Relaxed structures: Cd15BiSe16

A second Bi atom was put on Cd sites at different distances from the first, in Bi-doped CdSe. All runs used one cell of 32 atoms, in which the atoms and the lattice relaxed.

Cd15BiSe16 (I-43m), relaxed in r2SCAN:
{"group": "I-43m", "cell": {"a": 12.378}, "sites": [["Bi", "2a", 0, 0, 0], ["Cd", "6b", 0, 0, 0.5], ["Cd", "24g", 0.0027, 0.254, 0.254], ["Se", "8c", 0.1328, 0.1328, 0.8672], ["Se", "24g", 0.124, 0.124, 0.3747]]}

Cd15BiSe16 (I-43m), relaxed in PBEsol:
{"group": "I-43m", "cell": {"a": 12.272}, "sites": [["Bi", "2a", 0, 0, 0], ["Cd", "6b", 0, 0, 0.5], ["Cd", "24g", 0.0028, 0.2539, 0.2539], ["Se", "8c", 0.1333, 0.1333, 0.8667], ["Se", "24g", 0.1241, 0.1241, 0.3749]]}

Cd7BiSe8 (Cm), close pair, relaxed in r2SCAN:
{"group": "Cm", "cell": {"a": 11.977, "b": 17.829, "c": 10.687, "beta": 124.08}, "sites": [["Bi", "2a", 0.2726, 0, 0.5658], ["Bi", "2a", 0.4569, 0.5, 0.9344], ["Cd", "2a", 0.0054, 0.5, 0.0113], ["Cd", "2a", 0.2442, 0.5, 0.4887], ["Cd", "4b", 0.0066, 0.2619, 0.0075], ["Cd", "4b", 0.1311, 0.368, 0.748], ["Cd", "4b", 0.1331, 0.132, 0.752], ["Cd", "4b", 0.2491, 0.2619, 0.4925], ["Cd", "4b", 0.3523, 0.1154, 0.25], ["Cd", "4b", 0.3822, 0.3746, 0.25], ["Se", "2a", 0.0062, 0, 0.7054], ["Se", "2a", 0.051, 0.5, 0.7948], ["Se", "2a", 0.2087, 0, 0.25], ["Se", "2a", 0.2604, 0.5, 0.25], ["Se", "4b", 0.1133, 0.3802, 0.49], ["Se", "4b", 0.1277, 0.1397, 0.5], ["Se", "4b", 0.2553, 0.2516, 0.25], ["Se", "4b", 0.3733, 0.1198, 0.01], ["Se", "4b", 0.3777, 0.3603, 0.9999], ["Se", "4b", 0.4957, 0.25, 0.75]]}

Cd7BiSe8 (Cm), close pair, relaxed in PBEsol:
{"group": "Cm", "cell": {"a": 11.884, "b": 17.683, "c": 10.583, "beta": 124.16}, "sites": [["Bi", "2a", 0.2932, 0, 0.5664], ["Bi", "2a", 0.4773, 0.5, 0.9331], ["Cd", "2a", 0.0051, 0.5, 0.0087], ["Cd", "2a", 0.2464, 0.5, 0.4916], ["Cd", "4b", 0.0013, 0.2616, 0.0085], ["Cd", "4b", 0.1168, 0.1325, 0.7472], ["Cd", "4b", 0.1193, 0.3676, 0.7527], ["Cd", "4b", 0.2431, 0.2617, 0.4916], ["Cd", "4b", 0.3687, 0.1245, 0.2501], ["Cd", "4b", 0.3975, 0.385, 0.25], ["Se", "2a", 0.0413, 0, 0.2494], ["Se", "2a", 0.1963, 0.5, 0.7044], ["Se", "2a", 0.242, 0, 0.7962], ["Se", "2a", 0.4918, 0, 0.2501], ["Se", "4b", 0.1227, 0.1395, 0], ["Se", "4b", 0.1366, 0.3799, 0.0104], ["Se", "4b", 0.2549, 0.25, 0.75], ["Se", "4b", 0.3725, 0.1394, 0.5], ["Se", "4b", 0.3763, 0.38, 0.4896], ["Se", "4b", 0.4936, 0.2485, 0.2501]]}

Cd7BiSe8 (P-4m2), far pair, relaxed in r2SCAN:
{"group": "P-4m2", "cell": {"a": 8.82, "c": 6.23}, "sites": [["Bi", "1a", 0, 0, 0], ["Cd", "1b", 0.5, 0.5, 0], ["Cd", "2g", 0, 0.5, 0.9907], ["Cd", "4i", 0.2574, 0.2574, 0.5], ["Se", "4j", 0, 0.2662, 0.2668], ["Se", "4k", 0.2517, 0.5, 0.7533]]}

Cd7BiSe8 (P-4m2), far pair, relaxed in PBEsol:
{"group": "P-4m2", "cell": {"a": 8.739, "c": 6.185}, "sites": [["Bi", "1a", 0, 0, 0], ["Cd", "1b", 0.5, 0.5, 0], ["Cd", "2g", 0, 0.5, 0.9893], ["Cd", "4i", 0.2572, 0.2572, 0.5], ["Se", "4j", 0, 0.2668, 0.2668], ["Se", "4k", 0.2519, 0.5, 0.7529]]}
